Relaxed structures: TaNbW2C4

Biaxial strain was applied to TaNbW2C4 in the (100) plane. Positive strain is tensile. Indices refer to the conventional cell of the ordered crystal (P2/m). On the hexagonal axes of the simpler crystal in which Nb and Ta aren't told apart, (100) is of the type {0001}. The atoms and the rest of the lattice relaxed, so that the only stress is the imposed one.

TaNbW2C4 (P2/m), unstable to distortion according to a learned potential, relaxed in PBE (VASP):
{"group": "P2/m", "cell": {"a": 5.416, "b": 3.135, "c": 5.426, "beta": 109.49}, "sites": [["C", "2m", 0.2454, 0, 0.7498], ["C", "2n", 0.244, 0.5, 0.2468], ["Nb", "1g", 0.5, 0, 0.5], ["Ta", "1e", 0.5, 0.5, 0], ["W", "1a", 0, 0, 0], ["W", "1f", 0, 0.5, 0.5]]}

TaNbW2C4 (P2/m), -1% biaxial strain in the (100) plane, relaxed in r2SCAN (VASP):
{"group": "P2/m", "cell": {"a": 5.36, "b": 3.097, "c": 5.44, "beta": 109.14}, "sites": [["C", "2m", 0.2499, 0, 0.7544], ["C", "2n", 0.2465, 0.5, 0.2439], ["Nb", "1g", 0.5, 0, 0.5], ["Ta", "1f", 0, 0.5, 0.5], ["W", "1a", 0, 0, 0], ["W", "1e", 0.5, 0.5, 0]]}

TaNbW2C4 (P2/m), -1% biaxial strain in the (100) plane, relaxed in PBE (VASP):
{"group": "P2/m", "cell": {"a": 5.372, "b": 3.103, "c": 5.453, "beta": 109.13}, "sites": [["C", "2m", 0.2503, 0, 0.7546], ["C", "2n", 0.2468, 0.5, 0.244], ["Nb", "1g", 0.5, 0, 0.5], ["Ta", "1f", 0, 0.5, 0.5], ["W", "1a", 0, 0, 0], ["W", "1e", 0.5, 0.5, 0]]}

TaNbW2C4 (P2/m), -0.5% biaxial strain in the (100) plane, relaxed in r2SCAN (VASP):
{"group": "P2/m", "cell": {"a": 5.387, "b": 3.113, "c": 5.422, "beta": 109.31}, "sites": [["C", "2m", 0.2498, 0, 0.7543], ["C", "2n", 0.2464, 0.5, 0.244], ["Nb", "1g", 0.5, 0, 0.5], ["Ta", "1f", 0, 0.5, 0.5], ["W", "1a", 0, 0, 0], ["W", "1e", 0.5, 0.5, 0]]}

TaNbW2C4 (P2/m), -0.5% biaxial strain in the (100) plane, relaxed in PBE (VASP):
{"group": "P2/m", "cell": {"a": 5.399, "b": 3.119, "c": 5.434, "beta": 109.31}, "sites": [["C", "2m", 0.2503, 0, 0.7546], ["C", "2n", 0.2468, 0.5, 0.244], ["Nb", "1g", 0.5, 0, 0.5], ["Ta", "1f", 0, 0.5, 0.5], ["W", "1a", 0, 0, 0], ["W", "1e", 0.5, 0.5, 0]]}

TaNbW2C4 (P2/m), +0.5% biaxial strain in the (100) plane, relaxed in r2SCAN (VASP):
{"group": "P2/m", "cell": {"a": 5.388, "b": 3.144, "c": 5.441, "beta": 109.68}, "sites": [["C", "2m", 0.2457, 0, 0.7503], ["C", "2n", 0.2441, 0.5, 0.2464], ["Nb", "1g", 0.5, 0, 0.5], ["Ta", "1e", 0.5, 0.5, 0], ["W", "1a", 0, 0, 0], ["W", "1f", 0, 0.5, 0.5]]}

TaNbW2C4 (P2/m), +0.5% biaxial strain in the (100) plane, relaxed in PBE (VASP):
{"group": "P2/m", "cell": {"a": 5.398, "b": 3.15, "c": 5.453, "beta": 109.68}, "sites": [["C", "2m", 0.2454, 0, 0.7498], ["C", "2n", 0.244, 0.5, 0.2468], ["Nb", "1g", 0.5, 0, 0.5], ["Ta", "1e", 0.5, 0.5, 0], ["W", "1a", 0, 0, 0], ["W", "1f", 0, 0.5, 0.5]]}

TaNbW2C4 (P2/m), +1% biaxial strain in the (100) plane, relaxed in r2SCAN (VASP):
{"group": "P2/m", "cell": {"a": 5.371, "b": 3.159, "c": 5.468, "beta": 109.86}, "sites": [["C", "2m", 0.2457, 0, 0.7504], ["C", "2n", 0.2441, 0.5, 0.2464], ["Nb", "1g", 0.5, 0, 0.5], ["Ta", "1e", 0.5, 0.5, 0], ["W", "1a", 0, 0, 0], ["W", "1f", 0, 0.5, 0.5]]}

TaNbW2C4 (P2/m), +1% biaxial strain in the (100) plane, relaxed in PBE (VASP):
{"group": "P2/m", "cell": {"a": 5.381, "b": 3.166, "c": 5.481, "beta": 109.86}, "sites": [["C", "2m", 0.2454, 0, 0.7499], ["C", "2n", 0.2441, 0.5, 0.2467], ["Nb", "1g", 0.5, 0, 0.5], ["Ta", "1e", 0.5, 0.5, 0], ["W", "1a", 0, 0, 0], ["W", "1f", 0, 0.5, 0.5]]}

TaNbW2C4 (P2/m), +1% biaxial strain in the (100) plane, other dimensions held, relaxed in r2SCAN (VASP):
{"group": "P2/m", "cell": {"a": 5.411, "b": 3.159, "c": 5.468, "beta": 109.68}, "sites": [["C", "2m", 0.2456, 0, 0.7504], ["C", "2n", 0.2439, 0.5, 0.2463], ["Nb", "1g", 0.5, 0, 0.5], ["Ta", "1e", 0.5, 0.5, 0], ["W", "1a", 0, 0, 0], ["W", "1f", 0, 0.5, 0.5]]}

TaNbW2C4 (P2/m), +1% biaxial strain in the (100) plane, other dimensions held, relaxed in PBE (VASP):
{"group": "P2/m", "cell": {"a": 5.422, "b": 3.166, "c": 5.481, "beta": 109.67}, "sites": [["C", "2m", 0.2453, 0, 0.7499], ["C", "2n", 0.2439, 0.5, 0.2466], ["Nb", "1g", 0.5, 0, 0.5], ["Ta", "1e", 0.5, 0.5, 0], ["W", "1a", 0, 0, 0], ["W", "1f", 0, 0.5, 0.5]]}
